Computed properties of Mn3Al4 (I4/mmm)

Mn3Al4 was built from Cr3Al4 (I4/mmm) by replacing Cr by Mn.

We optimised the atoms and lattice with plane-wave r2SCAN in VASP, keeping the symmetry. For comparison we relaxed it with PBEsol (VASP) and the machine-learned potential PET-OMat-S.

Computing times, on virtual CPUs of a shared AMD EPYC server
Method | k-points | One run
r2SCAN (VASP) | 11×11×11 | 3.1 min on 8 CPUs
PBEsol (VASP) | 11×11×11 | 4.2 min on 4 CPUs
TASK (VASP) | 11×11×11 | 6.3 min on 4 CPUs
PET-OMat-S | n/a | under 1 s on 1 CPU
One run is the wall time to compute the 7-atom cell from scratch, at fixed geometry with those k-points, plus any analysis of its bands, orbitals and charges, which differs between methods.

r2SCAN tends to overstate a metal's moments. The formation energy's elemental references include antiferromagnetic fcc Mn. The density of states is a broadened average over interpolated bands, and can be 20% or more from the value at the Fermi level itself. The spins were started parallel, and another order may lie lower.

data_Mn3Al4
_symmetry_space_group_name_H-M 'I4/mmm'
_symmetry_Int_Tables_number 139
_cell_length_a 3.074
_cell_length_b 3.074
_cell_length_c 21.283
_cell_angle_alpha 90
_cell_angle_beta 90
_cell_angle_gamma 90
loop_
_atom_site_label
_atom_site_fract_x
_atom_site_fract_y
_atom_site_fract_z
Al1 0 0 0.1469
Al2 0 0 0.432
Mn1 0 0 0
Mn2 0 0 0.2861

Property | r2SCAN | PBEsol | PET-OMat-S
Formation energy (eV/atom) | −0.150 | −0.222 | −0.228
Spin moment per atom (μB) | 1.32 | 0.07 | n/a
Volume per atom (Å³) | 14.37 | 12.44 | 12.78
Bulk modulus (GPa) | n/a | n/a | 136
Density of states at E_F (states/eV per atom) | 0.44 | 0.68 | n/a

It has no band gap in r2SCAN, and the states at the Fermi level are mainly Mn d.

At 0 K, PET-OMat-S finds no imaginary vibration in a supercell of 28 atoms.